Nb2VC (P63/mmc)

Nb2VC was modelled from Nb2AlC (P63/mmc) by replacing Al by V.

How was it computed?
Structure relaxed by r2SCAN in the program VASP. Relaxed separately: PBEsol (Quantum ESPRESSO) and the machine-learned potential SevenNet-l3i5.

Computing times, on virtual CPUs of a shared Intel Xeon server
Method | k-points | One run
r2SCAN (VASP) | 13×13×3 | not given
r2SCAN (GPAW) | 13×13×3 | 2.5 min on 8 CPUs
PBEsol (Quantum ESPRESSO) | 13×13×3 | not given
r2SCAN+SOC (VASP) | 13×13×3 | not given
rSCAN (GPAW) | 13×13×3 | 5.9 min on 4 CPUs
r2SCAN-L (VASP) | 13×13×3 | not given
SevenNet-l3i5 | n/a | under 1 s on 1 CPU
One run is the wall time to compute the 8-atom cell from scratch, at fixed geometry with those k-points, plus any analysis of its bands, orbitals and charges, which differs between methods.

A machine-learned potential finds that this structure, once disturbed, distorts and gains at least 28 meV per atom. r2SCAN tends to overstate a metal's moments. The formation energy's elemental references include diamond-cubic C. The density of states is a broadened average over interpolated bands, and can be 20% or more from the value at the Fermi level itself. The spins were started parallel, and another order may lie lower.

Where are the atoms?
The crystal is hexagonal (P63/mmc). Its primitive cell in fractional coordinates:
a, b, c = 3.093, 3.093, 13.981 Å; α, β, γ = 90°, 90°, 120°
C 0 0 0
C 0 0 0.5
V 0.3333 0.6667 0.25
V 0.6667 0.3333 0.75
Nb 0.3333 0.6667 0.5911
Nb 0.6667 0.3333 0.4089
Nb 0.6667 0.3333 0.0911
Nb 0.3333 0.6667 0.9089

What does the calculation predict?
Property | Method and value
Formation energy (eV/atom) | r2SCAN gives −0.271, PBEsol gives −0.168, SevenNet-l3i5 gives −0.113
Spin moment per atom (μB) | r2SCAN gives 0.51, PBEsol gives 0.36
Volume per atom (Å³) | r2SCAN gives 14.48, PBEsol gives 13.88, SevenNet-l3i5 gives 14.36
Bulk modulus (GPa) | SevenNet-l3i5 gives 173
Density of states at E_F (states/eV per atom) | r2SCAN gives 0.60, PBEsol gives 0.90

It has no band gap in r2SCAN, and the states at the Fermi level are mainly V d and Nb d.

What is known of its stability?
At 0 K, SevenNet-l3i5 finds no imaginary vibration in a supercell of 32 atoms.